Gd4NiGa6Si6 (Im-3m)

The starting structure is that of Ho4NiGa12 (Im-3m), with Ho replaced by Gd, and the Ga on one of its sites replaced by Si.

Method
VASP relaxed the atoms and the lattice in PBE+U, with PBE PAW potentials (Si, Ni_pv, Ga_d, Gd), a 520 eV cutoff, Gaussian smearing of 0.1 eV, U = 6 eV on Gd f and 5×5×5 k-points along the computed cell's own vectors. The spins are collinear and spin–orbit coupling is left out, so no moment has an orbital part. An atom's moment is the part within a sphere round it, so the atoms' moments needn't add up to the cell's. In a test, a search of spin orders like the one below ended with antiparallel spins for three in four known antiferromagnets, and with parallel ones for seven in eight ferromagnets.

Computing times, on virtual CPUs of a shared server
Method | k-points | Work | Runs | Total CPU time
PBE+U (VASP) | 5×5×5 | 1 cell of 17 atoms, relaxed | 6 | 11 h
A total includes any relaxation, mostly from another method's geometry, and further runs for band edges, spin states, other properties or references, whose cells and meshes can differ.

The PBE+U formation energy is against the pure elements, each relaxed by the same method, and has no fitted corrections. In a test on known compounds, such values lay typically 0.05 eV per atom from measured enthalpies, and over 0.18 in one case of ten. It doesn't show whether the crystal is stable against other compounds.

Structure
The crystal is cubic (Im-3m). Its 17-atom cell in JSON:
{"lattice_angstrom": [[-4.268, 4.268, 4.268], [4.268, -4.268, 4.268], [4.268, 4.268, -4.268]], "species": ["Si", "Si", "Si", "Si", "Si", "Si", "Ni", "Ga", "Ga", "Ga", "Ga", "Ga", "Ga", "Gd", "Gd", "Gd", "Gd"], "fractional": [[0.7053, 0.7053, 0.0], [0.2947, 0.0, 0.2947], [0.0, 0.2947, 0.2947], [0.2947, 0.2947, 0.0], [0.7053, 0.0, 0.7053], [0.0, 0.7053, 0.7053], [0.0, 0.0, 0.0], [0.75, 0.25, 0.5], [0.75, 0.5, 0.25], [0.5, 0.25, 0.75], [0.25, 0.5, 0.75], [0.25, 0.75, 0.5], [0.5, 0.75, 0.25], [0.0, 0.0, 0.5], [0.0, 0.5, 0.0], [0.5, 0.0, 0.0], [0.5, 0.5, 0.5]]}

Spin moments in μB, in the same order of atoms:
PBE+U: 0.00 0.00 0.00 0.00 0.00 0.00 0.00 0.00 0.00 0.00 0.00 0.00 0.00 6.91 6.91 −6.91 −6.91

Results
Property | Method and value
Net spin moment of the 17-atom cell | PBE+U gives 0.00 μB
Formation energy | PBE+U gives −0.389 eV/atom
Volume | PBE+U gives 18.29 Å³ per atom

In PBE+U the state given has antiparallel spins that cancel, and no gap or one of under 0.1 eV. Its spins started with sizes of 7 μB on Gd. The crystal was first relaxed from a start with the spin of Gd opposed to those of the 3d metals, and two other patterns of signs were then tried at that geometry. The lower lay 6 meV per atom of Gd below the first state, so it was relaxed in its turn and is the one given. The first had parallel spins, with a net moment of 28.49 μB for this cell. So small a difference leaves the true order open. The relaxation kept the symmetry of the atoms and their starting spins. Any distortions of under 0.02 Å were then averaged out.